Relaxed structures: AgCu3In

Films of AgCu3In with (001) faces were cut to different thicknesses. Each has the bulk's composition, and bare surfaces. Indices refer to the conventional cell of the ordered crystal (P-1). The in-plane lattice was held at the bulk's, and all atoms relaxed.

The (001) surface of AgCu3In (P-1), 6.1 Å film, relaxed in PBEsol:
10
Lattice="4.9536 0.0004 0 -0.0538 4.8254 0 0 0 17.7374" pbc="T T F"
In 2.372 2.127 6.427
Cu 1.092 4.533 7.141
Cu 3.598 4.546 7.141
Ag 4.849 2.127 8.065
Cu 2.385 0.921 8.869
Cu 2.358 3.333 8.869
Ag 4.822 4.54 9.672
Cu 1.119 2.12 10.596
Cu 3.625 2.134 10.596
In 2.345 4.54 11.31

The (001) surface of AgCu3In (P-1), 12.1 Å film, relaxed in PBEsol:
20
Lattice="4.9536 0.0004 0 -0.0538 4.8254 0 0 0 23.804" pbc="T T F"
In 2.346 2.137 6.424
Cu 1.071 4.564 7.127
Cu 3.564 4.576 7.125
Ag 4.822 2.159 8.041
Cu 2.361 0.939 8.902
Cu 2.33 3.342 8.874
Ag 4.792 4.556 9.591
Cu 1.089 2.14 10.673
Cu 3.604 2.158 10.675
In 2.305 4.512 11.264
In 4.824 0.662 12.54
Cu 1.087 3.035 13.131
Cu 3.525 3.016 13.129
Ag 2.338 0.618 14.212
Cu 4.799 1.832 14.93
Cu 4.768 4.235 14.902
Ag 2.308 3.015 15.763
Cu 1.105 0.61 16.677
Cu 3.565 0.598 16.679
In 4.783 3.037 17.38

The (001) surface of AgCu3In (P-1), 18.2 Å film, relaxed in PBEsol:
30
Lattice="4.9536 0.0004 0 -0.0538 4.8254 0 0 0 29.8705" pbc="T T F"
In 2.323 2.128 6.398
Cu 1.044 4.544 7.126
Cu 3.54 4.556 7.125
Ag 4.798 2.133 8.039
Cu 2.335 0.926 8.889
Cu 2.304 3.328 8.871
Ag 4.765 4.526 9.602
Cu 1.066 2.127 10.675
Cu 3.575 2.144 10.676
In 2.278 4.52 11.256
In 4.796 0.675 12.565
Cu 3.5 3.041 13.12
Cu 1.058 3.055 13.12
Ag 2.311 0.647 14.192
Cu 4.771 1.841 14.935
Cu 4.744 4.254 14.935
Ag 2.277 3.035 15.679
Cu 1.088 0.641 16.751
Cu 3.53 0.627 16.75
In 4.745 3.007 17.306
In 2.256 3.988 18.615
Cu 1.013 1.538 19.195
Cu 3.522 1.555 19.195
Ag 4.722 3.982 20.268
Cu 2.284 0.354 20.999
Cu 2.253 2.756 20.982
Ag 4.744 1.55 21.831
Cu 0.994 3.952 22.745
Cu 3.49 3.963 22.744
In 2.265 1.554 23.473
